Relaxed structures: TaPdCu4

In TaPdCu4, one Ta atom in 4 was replaced by V, Hf or W. All runs used one cell of 24 atoms, in which the atoms and the lattice relaxed.

TaPdCu4 (F-43m), relaxed in r2SCAN+D3(BJ):
{"group": "F-43m", "cell": {"a": 6.704}, "sites": [["Cu", "16e", 0.1248, 0.1248, 0.6248], ["Pd", "4c", 0.25, 0.25, 0.25], ["Ta", "4a", 0, 0, 0]]}

TaPdCu4 (F-43m), relaxed in HSE06:
{"group": "F-43m", "cell": {"a": 6.781}, "sites": [["Cu", "16e", 0.1248, 0.1248, 0.6248], ["Pd", "4c", 0.25, 0.25, 0.25], ["Ta", "4a", 0, 0, 0]]}

V substituting for Ta in TaPdCu4 (F-43m), 1 in 4, spin-polarized, relaxed in r2SCAN:
{"group": "P-43m", "cell": {"a": 6.743}, "sites": [["Cu", "4e", 0.3748, 0.3748, 0.6252], ["Cu", "12i", 0.1241, 0.1241, 0.6261], ["Pd", "4e", 0.2553, 0.2553, 0.2553], ["Ta", "3c", 0, 0.5, 0.5], ["V", "1a", 0, 0, 0]]}

V substituting for Ta in TaPdCu4 (F-43m), 1 in 4, spin-polarized, relaxed in PBEsol:
{"group": "P-43m", "cell": {"a": 6.707}, "sites": [["Cu", "4e", 0.3747, 0.3747, 0.6253], ["Cu", "12i", 0.1239, 0.1239, 0.6265], ["Pd", "4e", 0.2538, 0.2538, 0.2538], ["Ta", "3c", 0, 0.5, 0.5], ["V", "1a", 0, 0, 0]]}

V substituting for Ta in TaPdCu4 (F-43m), 1 in 4, spin-polarized, relaxed in r2SCAN+D3(BJ):
{"group": "P-43m", "cell": {"a": 6.698}, "sites": [["Cu", "4e", 0.3748, 0.3748, 0.6252], ["Cu", "12i", 0.124, 0.124, 0.6263], ["Pd", "4e", 0.2547, 0.2547, 0.2547], ["Ta", "3c", 0, 0.5, 0.5], ["V", "1a", 0, 0, 0]]}

V substituting for Ta in TaPdCu4 (F-43m), 1 in 4, spin-polarized, relaxed in HSE06:
{"group": "P-43m", "cell": {"a": 6.79}, "sites": [["Cu", "4e", 0.3748, 0.3748, 0.6252], ["Cu", "12i", 0.1242, 0.1242, 0.6258], ["Pd", "4e", 0.2572, 0.2572, 0.2572], ["Ta", "3c", 0, 0.5, 0.5], ["V", "1a", 0, 0, 0]]}

Hf substituting for Ta in TaPdCu4 (F-43m), 1 in 4, relaxed in r2SCAN:
{"group": "P-43m", "cell": {"a": 6.768}, "sites": [["Cu", "4e", 0.3753, 0.3753, 0.6247], ["Cu", "12i", 0.126, 0.126, 0.6224], ["Hf", "1a", 0, 0, 0], ["Pd", "4e", 0.2519, 0.2519, 0.2519], ["Ta", "3c", 0, 0.5, 0.5]]}

Hf substituting for Ta in TaPdCu4 (F-43m), 1 in 4, relaxed in PBEsol:
{"group": "P-43m", "cell": {"a": 6.738}, "sites": [["Cu", "4e", 0.3753, 0.3753, 0.6247], ["Cu", "12i", 0.126, 0.126, 0.6225], ["Hf", "1a", 0, 0, 0], ["Pd", "4e", 0.252, 0.252, 0.252], ["Ta", "3c", 0, 0.5, 0.5]]}

Hf substituting for Ta in TaPdCu4 (F-43m), 1 in 4, relaxed in r2SCAN+D3(BJ):
{"group": "P-43m", "cell": {"a": 6.725}, "sites": [["Cu", "4e", 0.3753, 0.3753, 0.6247], ["Cu", "12i", 0.1259, 0.1259, 0.6225], ["Hf", "1a", 0, 0, 0], ["Pd", "4e", 0.2518, 0.2518, 0.2518], ["Ta", "3c", 0, 0.5, 0.5]]}

Hf substituting for Ta in TaPdCu4 (F-43m), 1 in 4, relaxed in HSE06:
{"group": "P-43m", "cell": {"a": 6.807}, "sites": [["Cu", "4e", 0.3753, 0.3753, 0.6247], ["Cu", "12i", 0.1261, 0.1261, 0.6221], ["Hf", "1a", 0, 0, 0], ["Pd", "4e", 0.2523, 0.2523, 0.2523], ["Ta", "3c", 0, 0.5, 0.5]]}

W substituting for Ta in TaPdCu4 (F-43m), 1 in 4, relaxed in r2SCAN:
{"group": "P-43m", "cell": {"a": 6.732}, "sites": [["Cu", "4e", 0.3749, 0.3749, 0.6251], ["Cu", "12i", 0.1238, 0.1238, 0.6269], ["Pd", "4e", 0.2512, 0.2512, 0.2512], ["Ta", "3c", 0, 0.5, 0.5], ["W", "1a", 0, 0, 0]]}

W substituting for Ta in TaPdCu4 (F-43m), 1 in 4, relaxed in PBEsol:
{"group": "P-43m", "cell": {"a": 6.704}, "sites": [["Cu", "4e", 0.3749, 0.3749, 0.6251], ["Cu", "12i", 0.1239, 0.1239, 0.6268], ["Pd", "4e", 0.251, 0.251, 0.251], ["Ta", "3c", 0, 0.5, 0.5], ["W", "1a", 0, 0, 0]]}

W substituting for Ta in TaPdCu4 (F-43m), 1 in 4, relaxed in r2SCAN+D3(BJ):
{"group": "P-43m", "cell": {"a": 6.69}, "sites": [["Cu", "4e", 0.3749, 0.3749, 0.6251], ["Cu", "12i", 0.1238, 0.1238, 0.6268], ["Pd", "4e", 0.2511, 0.2511, 0.2511], ["Ta", "3c", 0, 0.5, 0.5], ["W", "1a", 0, 0, 0]]}

W substituting for Ta in TaPdCu4 (F-43m), 1 in 4, relaxed in HSE06:
{"group": "P-43m", "cell": {"a": 6.765}, "sites": [["Cu", "4e", 0.3749, 0.3749, 0.6251], ["Cu", "12i", 0.1236, 0.1236, 0.6271], ["Pd", "4e", 0.2514, 0.2514, 0.2514], ["Ta", "3c", 0, 0.5, 0.5], ["W", "1a", 0, 0, 0]]}
